Relaxed structures: CeFeCoP2

Films of CeFeCoP2 with (100) faces were cut to different thicknesses. Each has the bulk's composition, and bare surfaces. The in-plane lattice was held at the bulk's, and all atoms relaxed.

The (100) surface of CeFeCoP2 (I-4m2), 3.7 Å film, relaxed in PBE (VASP) (doubtful):
10
Lattice="3.7208 0 0 0 10.8465 0 0 0 14.8664" pbc="T T F"
P 1.86 1.563 5.154
Fe 0 2.606 5.508
Ce 0 0.439 7.053
Co 1.86 2.656 7.101
P 1.86 9.005 7.316
P 0 3.582 7.551
Ce 1.86 5.862 7.813
Co 0 8.079 7.765
Fe 1.86 8.029 9.358
P 0 6.987 9.712

The (100) surface of CeFeCoP2 (I-4m2), 5.6 Å film, relaxed in PBE (VASP) (doubtful):
15
Lattice="3.7208 0 0 0 10.8465 0 0 0 16.7328" pbc="T T F"
P 1.86 2.083 6.26
Ce 1.86 5.17 6.266
Fe 0 3.094 6.555
P 1.86 9.053 6.615
Co 0 7.925 6.653
Co 1.86 2.953 8.366
P 0 4.164 8.366
P 0 6.605 8.366
Fe 1.86 7.712 8.366
Ce 0 10.686 8.366
Co 0 7.925 10.079
P 1.86 9.053 10.118
Fe 0 3.094 10.178
P 1.86 2.083 10.473
Ce 1.86 5.17 10.467

The (100) surface of CeFeCoP2 (I-4m2), 7.5 Å film, relaxed in PBE (VASP) (doubtful):
20
Lattice="3.7208 0 0 0 10.8465 0 0 0 18.5993" pbc="T T F"
P 1.86 2.266 6.307
Ce 1.86 5.366 6.442
P 1.86 8.642 6.384
Fe 0 3.344 6.729
Co 0 7.574 6.76
Ce 0 10.826 7.717
Co 1.86 2.965 8.428
Fe 1.86 7.849 8.456
P 0 4.102 8.754
P 0 6.722 8.755
P 1.86 1.299 9.845
P 1.86 9.525 9.845
Fe 0 2.426 10.144
Co 0 8.388 10.171
Ce 1.86 5.402 10.882
Co 1.86 2.151 11.839
Fe 1.86 8.767 11.87
P 0 3.219 12.216
Ce 0 10.789 12.157
P 0 7.689 12.292
